Relaxed structures: TaMo3S7Te

Biaxial strain was applied to TaMo3S7Te in the (100) plane. Positive strain is tensile. Indices refer to the conventional cell of the ordered crystal (Cm). The atoms and the rest of the lattice relaxed, so that the only stress is the imposed one.

TaMo3S7Te (Cm), -0.5% biaxial strain in the (100) plane, relaxed in r2SCAN+D3(BJ) (VASP):
{"group": "Cm", "cell": {"a": 25.736, "b": 3.242, "c": 5.604, "beta": 102.55}, "sites": [["Mo", "2a", 0.131, 0.5, 0.9584], ["Mo", "2a", 0.1313, 0, 0.4708], ["Mo", "2a", 0.3717, 0.5, 0.5372], ["S", "2a", 0.0701, 0, 0.7366], ["S", "2a", 0.1899, 0.5, 0.3554], ["S", "2a", 0.1925, 0, 0.8607], ["S", "2a", 0.3098, 0.5, 0.1462], ["S", "2a", 0.3107, 0, 0.6402], ["S", "2a", 0.4331, 0, 0.7619], ["S", "2a", 0.4339, 0.5, 0.271], ["Ta", "2a", 0.3718, 0, 0.0411], ["Te", "2a", 0.0542, 0.5, 0.2205]]}

TaMo3S7Te (Cm), -0.5% biaxial strain in the (100) plane, relaxed in PBE+D3(BJ) (VASP):
{"group": "Cm", "cell": {"a": 25.164, "b": 3.218, "c": 5.56, "beta": 102.73}, "sites": [["Mo", "2a", 0.1279, 0, 0.4614], ["Mo", "2a", 0.3688, 0.5, 0.5295], ["Mo", "2a", 0.3692, 0, 0.0413], ["S", "2a", 0.0638, 0, 0.726], ["S", "2a", 0.0643, 0.5, 0.2364], ["S", "2a", 0.1912, 0.5, 0.3626], ["S", "2a", 0.1919, 0, 0.8549], ["S", "2a", 0.306, 0.5, 0.1375], ["S", "2a", 0.3083, 0, 0.6427], ["S", "2a", 0.4322, 0.5, 0.2655], ["Ta", "2a", 0.1279, 0.5, 0.9606], ["Te", "2a", 0.4485, 0, 0.7817]]}

TaMo3S7Te (Cm), -0.5% biaxial strain in the (100) plane, relaxed in vdW-DF-cx (SIESTA):
{"group": "Cm", "cell": {"a": 25.613, "b": 3.235, "c": 5.582, "beta": 102.53}, "sites": [["Mo", "2a", 0.1317, 0.5, 0.9603], ["Mo", "2a", 0.132, 0, 0.4719], ["Mo", "2a", 0.3712, 0.5, 0.5373], ["S", "2a", 0.0695, 0, 0.7371], ["S", "2a", 0.1919, 0.5, 0.3585], ["S", "2a", 0.1943, 0, 0.8631], ["S", "2a", 0.3083, 0.5, 0.1438], ["S", "2a", 0.3088, 0, 0.6377], ["S", "2a", 0.434, 0, 0.7617], ["S", "2a", 0.4344, 0.5, 0.2706], ["Ta", "2a", 0.3713, 0, 0.0378], ["Te", "2a", 0.0526, 0.5, 0.2201]]}

TaMo3S7Te (Cm), -1% biaxial strain in the (100) plane, relaxed in r2SCAN+D3(BJ) (VASP):
{"group": "Cm", "cell": {"a": 25.772, "b": 3.225, "c": 5.576, "beta": 102.47}, "sites": [["Mo", "2a", 0.131, 0.5, 0.9592], ["Mo", "2a", 0.1313, 0, 0.4709], ["Mo", "2a", 0.3717, 0.5, 0.5368], ["S", "2a", 0.0701, 0, 0.737], ["S", "2a", 0.1901, 0.5, 0.3562], ["S", "2a", 0.1926, 0, 0.8612], ["S", "2a", 0.3096, 0.5, 0.1455], ["S", "2a", 0.3105, 0, 0.6396], ["S", "2a", 0.4332, 0, 0.7615], ["S", "2a", 0.434, 0.5, 0.2707], ["Ta", "2a", 0.3717, 0, 0.0405], ["Te", "2a", 0.054, 0.5, 0.2208]]}

TaMo3S7Te (Cm), -1% biaxial strain in the (100) plane, relaxed in PBE+D3(BJ) (VASP):
{"group": "Cm", "cell": {"a": 25.2, "b": 3.202, "c": 5.532, "beta": 102.63}, "sites": [["Mo", "2a", 0.128, 0, 0.4614], ["Mo", "2a", 0.3688, 0.5, 0.5297], ["Mo", "2a", 0.3692, 0, 0.0408], ["S", "2a", 0.0637, 0, 0.7259], ["S", "2a", 0.0642, 0.5, 0.2366], ["S", "2a", 0.1914, 0.5, 0.3629], ["S", "2a", 0.192, 0, 0.8552], ["S", "2a", 0.3058, 0.5, 0.1373], ["S", "2a", 0.3081, 0, 0.6423], ["S", "2a", 0.4323, 0.5, 0.2653], ["Ta", "2a", 0.1279, 0.5, 0.961], ["Te", "2a", 0.4487, 0, 0.7817]]}

TaMo3S7Te (Cm), -1% biaxial strain in the (100) plane, relaxed in vdW-DF-cx (SIESTA):
{"group": "Cm", "cell": {"a": 25.658, "b": 3.219, "c": 5.554, "beta": 102.45}, "sites": [["Mo", "2a", 0.1317, 0.5, 0.961], ["Mo", "2a", 0.1321, 0, 0.4719], ["Mo", "2a", 0.3711, 0.5, 0.5372], ["S", "2a", 0.0696, 0, 0.7373], ["S", "2a", 0.1922, 0.5, 0.3591], ["S", "2a", 0.1944, 0, 0.8635], ["S", "2a", 0.3081, 0.5, 0.1433], ["S", "2a", 0.3085, 0, 0.6373], ["S", "2a", 0.4341, 0, 0.7615], ["S", "2a", 0.4344, 0.5, 0.2706], ["Ta", "2a", 0.3712, 0, 0.0372], ["Te", "2a", 0.0525, 0.5, 0.2201]]}

TaMo3S7Te (Cm), -1.5% biaxial strain in the (100) plane, relaxed in r2SCAN+D3(BJ) (VASP):
{"group": "Cm", "cell": {"a": 25.814, "b": 3.209, "c": 5.548, "beta": 102.37}, "sites": [["Mo", "2a", 0.1284, 0, 0.4631], ["Mo", "2a", 0.3686, 0.5, 0.5294], ["Mo", "2a", 0.3689, 0, 0.0405], ["S", "2a", 0.0659, 0, 0.7292], ["S", "2a", 0.0668, 0.5, 0.2385], ["S", "2a", 0.1897, 0.5, 0.3605], ["S", "2a", 0.1905, 0, 0.8546], ["S", "2a", 0.3073, 0.5, 0.1388], ["S", "2a", 0.3096, 0, 0.6436], ["S", "2a", 0.43, 0.5, 0.263], ["Ta", "2a", 0.1283, 0.5, 0.9596], ["Te", "2a", 0.4461, 0, 0.7793]]}

TaMo3S7Te (Cm), -1.5% biaxial strain in the (100) plane, relaxed in PBE+D3(BJ) (VASP):
{"group": "Cm", "cell": {"a": 25.243, "b": 3.186, "c": 5.504, "beta": 102.53}, "sites": [["Mo", "2a", 0.128, 0, 0.4611], ["Mo", "2a", 0.3687, 0.5, 0.53], ["Mo", "2a", 0.3692, 0, 0.0405], ["S", "2a", 0.0636, 0, 0.7257], ["S", "2a", 0.064, 0.5, 0.2366], ["S", "2a", 0.1916, 0.5, 0.3628], ["S", "2a", 0.1921, 0, 0.8552], ["S", "2a", 0.3057, 0.5, 0.1374], ["S", "2a", 0.3079, 0, 0.6421], ["S", "2a", 0.4323, 0.5, 0.2653], ["Ta", "2a", 0.128, 0.5, 0.9613], ["Te", "2a", 0.4488, 0, 0.7819]]}

TaMo3S7Te (Cm), -1.5% biaxial strain in the (100) plane, relaxed in vdW-DF-cx (SIESTA):
{"group": "Cm", "cell": {"a": 25.705, "b": 3.202, "c": 5.526, "beta": 102.34}, "sites": [["Mo", "2a", 0.129, 0, 0.4624], ["Mo", "2a", 0.3678, 0.5, 0.5286], ["Mo", "2a", 0.3682, 0, 0.0388], ["S", "2a", 0.0656, 0, 0.7292], ["S", "2a", 0.0658, 0.5, 0.2384], ["S", "2a", 0.1917, 0.5, 0.3625], ["S", "2a", 0.192, 0, 0.8566], ["S", "2a", 0.3054, 0.5, 0.1367], ["S", "2a", 0.3076, 0, 0.6408], ["S", "2a", 0.4304, 0.5, 0.2628], ["Ta", "2a", 0.1288, 0.5, 0.963], ["Te", "2a", 0.4477, 0, 0.7802]]}

TaMo3S7Te (Cm), -1.5% biaxial strain in the (100) plane, other dimensions held, relaxed in r2SCAN+D3(BJ) (VASP):
{"group": "Cm", "cell": {"a": 25.678, "b": 3.209, "c": 5.548, "beta": 102.46}, "sites": [["Mo", "2a", 0.1283, 0, 0.4627], ["Mo", "2a", 0.3686, 0.5, 0.5296], ["Mo", "2a", 0.3689, 0, 0.0408], ["S", "2a", 0.0656, 0, 0.7284], ["S", "2a", 0.0664, 0.5, 0.2378], ["S", "2a", 0.1899, 0.5, 0.3606], ["S", "2a", 0.1908, 0, 0.8547], ["S", "2a", 0.307, 0.5, 0.1386], ["S", "2a", 0.3094, 0, 0.6436], ["S", "2a", 0.4304, 0.5, 0.2638], ["Ta", "2a", 0.1283, 0.5, 0.9594], ["Te", "2a", 0.4464, 0, 0.78]]}

TaMo3S7Te (Cm), -1.5% biaxial strain in the (100) plane, other dimensions held, relaxed in PBE+D3(BJ) (VASP):
{"group": "Cm", "cell": {"a": 25.109, "b": 3.186, "c": 5.504, "beta": 102.64}, "sites": [["Mo", "2a", 0.128, 0, 0.4611], ["Mo", "2a", 0.3687, 0.5, 0.5299], ["Mo", "2a", 0.3692, 0, 0.0405], ["S", "2a", 0.0633, 0, 0.7252], ["S", "2a", 0.0637, 0.5, 0.2362], ["S", "2a", 0.1919, 0.5, 0.3634], ["S", "2a", 0.1924, 0, 0.8557], ["S", "2a", 0.3055, 0.5, 0.1368], ["S", "2a", 0.3076, 0, 0.6416], ["S", "2a", 0.4327, 0.5, 0.2658], ["Ta", "2a", 0.1279, 0.5, 0.9615], ["Te", "2a", 0.4492, 0, 0.7823]]}

TaMo3S7Te (Cm), -1.5% biaxial strain in the (100) plane, other dimensions held, relaxed in vdW-DF-cx (SIESTA):
{"group": "Cm", "cell": {"a": 25.548, "b": 3.202, "c": 5.526, "beta": 102.45}, "sites": [["Mo", "2a", 0.1289, 0, 0.4623], ["Mo", "2a", 0.3679, 0.5, 0.5285], ["Mo", "2a", 0.3683, 0, 0.0389], ["S", "2a", 0.0652, 0, 0.7285], ["S", "2a", 0.0653, 0.5, 0.2379], ["S", "2a", 0.192, 0.5, 0.363], ["S", "2a", 0.1923, 0, 0.857], ["S", "2a", 0.3051, 0.5, 0.1362], ["S", "2a", 0.3073, 0, 0.6405], ["S", "2a", 0.4309, 0.5, 0.2634], ["Ta", "2a", 0.1288, 0.5, 0.963], ["Te", "2a", 0.4481, 0, 0.7806]]}
